Relaxed structures: CsPS3

In CsPS3, every Cs atom was replaced by Rb or Tl. Each began in the structure of CsPS3, and the atoms and the lattice relaxed within its symmetry.

RbPS3 (Immm), relaxed in HSE06 (VASP):
{"group": "Immm", "cell": {"a": 7.11, "b": 8.904, "c": 9.411}, "sites": [["P", "4i", 0, 0, 0.3437], ["Rb", "4g", 0, 0.2555, 0], ["S", "4h", 0, 0.1733, 0.5], ["S", "8m", 0.2367, 0, 0.2363]]}

TlPS3 (Immm), held on the lattice of CsPS3, relaxed in HSE06 (VASP):
{"group": "Immm", "cell": {"a": 7.328, "b": 9.36, "c": 9.667}, "sites": [["P", "4i", 0, 0, 0.3453], ["S", "4h", 0, 0.1631, 0.5], ["S", "8m", 0.2263, 0, 0.2351], ["Tl", "4g", 0, 0.2084, 0]]}

TlPS3 (Immm), held on the lattice of CsPS3, relaxed in PBEsol (VASP):
{"group": "Immm", "cell": {"a": 7.109, "b": 8.884, "c": 9.455}, "sites": [["P", "4i", 0, 0, 0.3414], ["S", "4h", 0, 0.1742, 0.5], ["S", "8m", 0.2351, 0, 0.2282], ["Tl", "4g", 0, 0.2153, 0]]}

TlPS3 (Immm), held on the lattice of CsPS3, relaxed in r2SCAN (VASP):
{"group": "Immm", "cell": {"a": 7.247, "b": 9.064, "c": 9.583}, "sites": [["P", "4i", 0, 0, 0.3432], ["S", "4h", 0, 0.1702, 0.5], ["S", "8m", 0.2304, 0, 0.2332], ["Tl", "4g", 0, 0.2214, 0]]}
